Relaxed structures: W3GeSi5

One point defect at a time was put into W3GeSi5: Si vacancy (next to 3 Ge, 2 Si and 5 W); W vacancy (next to 3 Ge and 7 Si); Ge-on-W antisite (next to 3 Ge and 7 Si). The perfect cell has 27 atoms. Its lattice was held, and the atoms relaxed.

A neutral Si vacancy (next to 3 Ge, 2 Si and 5 W) in W3GeSi5 (Fmm2), 27-atom cell, relaxed in r2SCAN (VASP):
{"group": "Fmm2", "cell": {"a": 13.716, "b": 13.721, "c": 7.862}, "sites": [["Ge", "4a", 0, 0, 0.0241], ["Ge", "8c", 0, 0.1563, 0.4926], ["Si", "8c", 0, 0.1663, 0.8342], ["Si", "8d", 0.1611, 0, 0.4989], ["Si", "8d", 0.1671, 0, 0.8348], ["Si", "16e", 0.1654, 0.1631, 0.3296], ["Si", "16e", 0.1664, 0.1673, 0.0004], ["W", "4a", 0, 0, 0.6814], ["W", "8c", 0, 0.1736, 0.1614], ["W", "8d", 0.1738, 0, 0.1638], ["W", "16e", 0.1683, 0.1676, 0.668]]}

A neutral Si vacancy (next to 3 Ge, 2 Si and 5 W) in W3GeSi5 (Fmm2), 27-atom cell, relaxed in PBE (VASP):
{"group": "Fmm2", "cell": {"a": 13.789, "b": 13.79, "c": 7.934}, "sites": [["Ge", "4a", 0, 0, 0.9744], ["Ge", "8c", 0, 0.1552, 0.5086], ["Si", "8c", 0, 0.1663, 0.1657], ["Si", "8d", 0.1607, 0, 0.5016], ["Si", "8d", 0.167, 0, 0.1647], ["Si", "16e", 0.1658, 0.1635, 0.6703], ["Si", "16e", 0.1664, 0.1674, 0.9998], ["W", "4a", 0, 0, 0.318], ["W", "8c", 0, 0.1739, 0.8389], ["W", "8d", 0.1741, 0, 0.836], ["W", "16e", 0.1685, 0.1676, 0.3318]]}

A neutral W vacancy (next to 3 Ge and 7 Si) in W3GeSi5 (Fmm2), 27-atom cell, relaxed in r2SCAN (VASP):
{"group": "Fmm2", "cell": {"a": 13.716, "b": 13.721, "c": 7.862}, "sites": [["Ge", "4a", 0, 0, 0.9868], ["Ge", "8c", 0, 0.1551, 0.5105], ["Si", "4a", 0, 0, 0.3212], ["Si", "8c", 0, 0.1737, 0.8326], ["Si", "8d", 0.1665, 0, 0.5064], ["Si", "8d", 0.1699, 0, 0.8273], ["Si", "16e", 0.1652, 0.1662, 0.0004], ["Si", "16e", 0.1678, 0.1665, 0.3329], ["W", "8c", 0, 0.1653, 0.1656], ["W", "8d", 0.1655, 0, 0.1681], ["W", "16e", 0.1686, 0.1671, 0.668]]}

A neutral W vacancy (next to 3 Ge and 7 Si) in W3GeSi5 (Fmm2), 27-atom cell, relaxed in PBE (VASP):
{"group": "Fmm2", "cell": {"a": 13.789, "b": 13.79, "c": 7.934}, "sites": [["Ge", "4a", 0, 0, 0.0159], ["Ge", "8c", 0, 0.1534, 0.4886], ["Si", "4a", 0, 0, 0.6801], ["Si", "8c", 0, 0.1746, 0.1663], ["Si", "8d", 0.1664, 0, 0.4941], ["Si", "8d", 0.1699, 0, 0.1727], ["Si", "16e", 0.1652, 0.1662, 0.9996], ["Si", "16e", 0.1678, 0.1666, 0.6669], ["W", "8c", 0, 0.1654, 0.8344], ["W", "8d", 0.1656, 0, 0.8319], ["W", "16e", 0.1689, 0.1671, 0.3319]]}

A neutral Ge-on-W antisite (next to 3 Ge and 7 Si) in W3GeSi5 (Fmm2), 27-atom cell, relaxed in PBE (VASP):
{"group": "Fmm2", "cell": {"a": 13.789, "b": 13.79, "c": 7.934}, "sites": [["Ge", "4a", 0, 0, 0.0031], ["Ge", "4a", 0, 0, 0.3406], ["Ge", "8c", 0, 0.1704, 0.5013], ["Si", "4a", 0, 0, 0.6769], ["Si", "8c", 0, 0.1718, 0.1673], ["Si", "8d", 0.1722, 0, 0.4981], ["Si", "8d", 0.1738, 0, 0.1663], ["Si", "16e", 0.1659, 0.1665, 0.9982], ["Si", "16e", 0.1685, 0.1665, 0.6668], ["W", "8c", 0, 0.1659, 0.834], ["W", "8d", 0.1666, 0, 0.8308], ["W", "16e", 0.1691, 0.1677, 0.3309]]}
